Relaxed structures: Cd4S3Se

The S and Se atoms of Cd4S3Se were arranged in different patterns on the sites that they share. All patterns used one cell of 16 atoms with 8 of these sites, and the atoms and the lattice relaxed.

Cd4S3Se (Pmn21), relaxed in HSE06 (VASP):
{"group": "Pmn2_1", "cell": {"a": 8.434, "b": 7.302, "c": 6.855}, "sites": [["Cd", "2a", 0, 0.178, 0.5156], ["Cd", "2a", 0, 0.8365, 0], ["Cd", "4b", 0.2439, 0.3374, 0.0163], ["S", "2a", 0, 0.1702, 0.8885], ["S", "4b", 0.2492, 0.6658, 0.8892], ["Se", "2a", 0, 0.835, 0.3883]]}

Cd4S3Se (Pmn21), relaxed in PBEsol (VASP):
{"group": "Pmn2_1", "cell": {"a": 8.349, "b": 7.227, "c": 6.796}, "sites": [["Cd", "2a", 0, 0.1785, 0.516], ["Cd", "2a", 0, 0.8367, 0.9998], ["Cd", "4b", 0.2437, 0.3377, 0.0167], ["S", "2a", 0, 0.1704, 0.8882], ["S", "4b", 0.2491, 0.6659, 0.889], ["Se", "2a", 0, 0.835, 0.388]]}

Cd4S3Se (Pmc21), relaxed in HSE06 (VASP):
{"group": "Pmc2_1", "cell": {"a": 8.437, "b": 7.3, "c": 6.854}, "sites": [["Cd", "2a", 0, 0.3363, 0.0155], ["Cd", "2b", 0.5, 0.3217, 0.9994], ["Cd", "4c", 0.2421, 0.1628, 0.5159], ["S", "2a", 0, 0.3347, 0.3892], ["S", "4c", 0.2445, 0.1658, 0.8889], ["Se", "2b", 0.5, 0.3304, 0.3871]]}

Cd4S3Se (Pmc21), relaxed in PBEsol (VASP):
{"group": "Pmc2_1", "cell": {"a": 8.353, "b": 7.225, "c": 6.795}, "sites": [["Cd", "2a", 0, 0.3365, 0.0161], ["Cd", "2b", 0.5, 0.3212, 0.9989], ["Cd", "4c", 0.2418, 0.1625, 0.5163], ["S", "2a", 0, 0.3348, 0.389], ["S", "4c", 0.2441, 0.1659, 0.8887], ["Se", "2b", 0.5, 0.3302, 0.3868]]}

Cd4S3Se (Pmc21), relaxed in r2SCAN (VASP):
{"group": "Pmc2_1", "cell": {"a": 8.427, "b": 7.289, "c": 6.849}, "sites": [["Cd", "2a", 0, 0.3365, 0.0158], ["Cd", "2b", 0.5, 0.3215, 0.9992], ["Cd", "4c", 0.242, 0.1626, 0.5161], ["S", "2a", 0, 0.3346, 0.389], ["S", "4c", 0.2442, 0.1659, 0.8888], ["Se", "2b", 0.5, 0.3302, 0.387]]}

Cd4S3Se (Pm), relaxed in HSE06 (VASP):
{"group": "Pm", "cell": {"a": 6.857, "b": 4.215, "c": 7.305, "beta": 90.03}, "sites": [["Cd", "1a", 0.0151, 0, 0.1636], ["Cd", "1a", 0.5166, 0, 0.8382], ["Cd", "1b", 0.5173, 0.5, 0.3206], ["Cd", "1b", 0.9979, 0.5, 0.6625], ["S", "1a", 0.389, 0, 0.1644], ["S", "1a", 0.8887, 0, 0.8331], ["S", "1b", 0.8904, 0.5, 0.3264], ["Se", "1b", 0.3858, 0.5, 0.6609]]}

Cd4S3Se (Pm), relaxed in PBEsol (VASP):
{"group": "Pm", "cell": {"a": 6.798, "b": 4.173, "c": 7.229, "beta": 90.03}, "sites": [["Cd", "1a", 0.0156, 0, 0.1636], ["Cd", "1a", 0.5171, 0, 0.8387], ["Cd", "1b", 0.518, 0.5, 0.3203], ["Cd", "1b", 0.9973, 0.5, 0.6623], ["S", "1a", 0.3887, 0, 0.1649], ["S", "1a", 0.8887, 0, 0.8332], ["S", "1b", 0.8905, 0.5, 0.326], ["Se", "1b", 0.3851, 0.5, 0.6606]]}

Cd4S3Se (Pc), relaxed in HSE06 (VASP):
{"group": "Pc", "cell": {"a": 6.856, "b": 8.435, "c": 7.3, "beta": 90.0}, "sites": [["Cd", "2a", 0.0014, 0.1258, 0.337], ["Cd", "2a", 0.4828, 0.382, 0.1633], ["Cd", "2a", 0.4833, 0.132, 0.6779], ["Cd", "2a", 0.9855, 0.3758, 0.8369], ["S", "2a", 0.1099, 0.3773, 0.1681], ["S", "2a", 0.111, 0.1273, 0.6728], ["S", "2a", 0.612, 0.3784, 0.837], ["Se", "2a", 0.6132, 0.1282, 0.3372]]}

Cd4S3Se (Pc), relaxed in PBEsol (VASP):
{"group": "Pc", "cell": {"a": 6.798, "b": 8.351, "c": 7.225, "beta": 90.0}, "sites": [["Cd", "2a", 0.0018, 0.3742, 0.6629], ["Cd", "2a", 0.4821, 0.1177, 0.8371], ["Cd", "2a", 0.4829, 0.3676, 0.3218], ["Cd", "2a", 0.9852, 0.1242, 0.163], ["S", "2a", 0.1099, 0.1225, 0.8319], ["S", "2a", 0.111, 0.3725, 0.327], ["S", "2a", 0.6125, 0.1214, 0.1631], ["Se", "2a", 0.6137, 0.3716, 0.6629]]}

Cd4S3Se (Pc), relaxed in r2SCAN (VASP):
{"group": "Pc", "cell": {"a": 6.852, "b": 8.425, "c": 7.29, "beta": 90.0}, "sites": [["Cd", "2a", 0.0016, 0.1259, 0.3372], ["Cd", "2a", 0.4824, 0.3821, 0.163], ["Cd", "2a", 0.4832, 0.132, 0.678], ["Cd", "2a", 0.9853, 0.3758, 0.8371], ["S", "2a", 0.1099, 0.3774, 0.1681], ["S", "2a", 0.111, 0.1273, 0.673], ["S", "2a", 0.6122, 0.3784, 0.8368], ["Se", "2a", 0.6134, 0.1284, 0.3371]]}
